Computed properties of TaMoSi2 (Pmm2)

TaMoSi2 was derived from TiMoSi2 (Pmm2; itself made from TiSi by substitution) by replacing Ti by Ta.

How was it computed?
PBEsol: plane-wave DFT (our DFT code), gave the structure
PET-MAD-S 1.6: machine-learned potential, relaxed for itself

Computing times, on virtual CPUs of a shared AMD EPYC server
Method | k-points | One run
PBEsol (our DFT code) | 13×10×9 | 39 s on 1 CPU
r2SCAN+rVV10 (our DFT code) | 13×10×9 | 27 s on 1 CPU
MS1 (VASP) | 13×10×9 | not given
HSE06 (our DFT code) | 11×8×7 | 73 s on 2 CPUs
PET-MAD-S 1.6 | n/a | under 1 s on 1 CPU
PBEsol+DMFT (w2dynamics) | 16×12×10 | not given
One run is the wall time to compute the 4-atom cell from scratch, at fixed geometry with those k-points, plus any analysis of its bands, orbitals and charges, which differs between methods. DMFT's k-points and times are for primitive cells, which can have fewer atoms, and one run covers its bands and all the iterations of its loop.

The plasma energy is the unscreened one, from the bands' slopes on the Fermi surface, which was sampled on a fine grid of its own, and not on the k-mesh. It is not the plasmon's energy, which is shifted by transitions between bands. Among metals that have been measured, Drude fits to optical data mostly come within 10% of such values for simple and noble metals. They are up to about 40% lower for transition metals and their compounds, and lower still for strongly correlated ones. The mean over directions is a root mean square. Spin-orbit coupling can matter with Ta: in tests on metals with 5d elements, it lowered the plasma energy by 5% typically and 17% at most. The product ρλ of resistivity and mean free path follows from the Fermi surface alone, which was sampled on a fine grid of its own, and not on the k-mesh. It assumes one mean free path λ for all electrons, and gives neither ρ nor λ by itself. The smaller it is, the less resistivity a thin film's or wire's surfaces add. As a guide to real films it is rough: among metals that have been measured, fits to resistivity against thickness match it for some, and are larger for most, at times tenfold. The mean over directions is a harmonic one. Spin-orbit coupling can matter with Ta: in tests on W and Pt, it raised ρλ by 10 to 25%.

Where are the atoms?
data_TaMoSi2
_symmetry_space_group_name_H-M 'Pmm2'
_symmetry_Int_Tables_number 25
_cell_length_a 2.987
_cell_length_b 3.844
_cell_length_c 5.228
_cell_angle_alpha 90
_cell_angle_beta 90
_cell_angle_gamma 90
loop_
_atom_site_label
_atom_site_fract_x
_atom_site_fract_y
_atom_site_fract_z
Si1 0 0.5 0.6208
Si2 0.5 0.5 0.1498
Ta1 0 0 0.9637
Mo1 0.5 0 0.4686

What is known of its stability?
At 0 K, PBEsol finds an imaginary vibration in a supercell of 128 atoms, which may only come from too few k-points, though PBEsol in the program GPAW finds no imaginary vibration at the zone centre.

What does the calculation predict?
Method | Formation energy (eV/atom) | Volume per atom (Å³) | Drude plasma energy (mean over directions), in eV | Resistivity times mean free path, ρλ (mean over directions), in 10⁻¹⁶ Ω m²
PBEsol | −0.324 | 15.01 | 5.18 | 10.26
PET-MAD-S 1.6 | −0.232 | 15.10 | n/a | n/a

It has no band gap in PBEsol, and the states at the Fermi level are mainly Mo d and Ta d. It has none in HSE06 either. Dynamical mean-field theory (PBEsol+DMFT in w2dynamics; U = 3.2 eV and J = 0.53 eV on Mo d) describes the paramagnet at 600 K. Such results depend on U and J. The paramagnet is a Fermi liquid. It has a mass enhancement of 1.1 and no large unscreened d moment.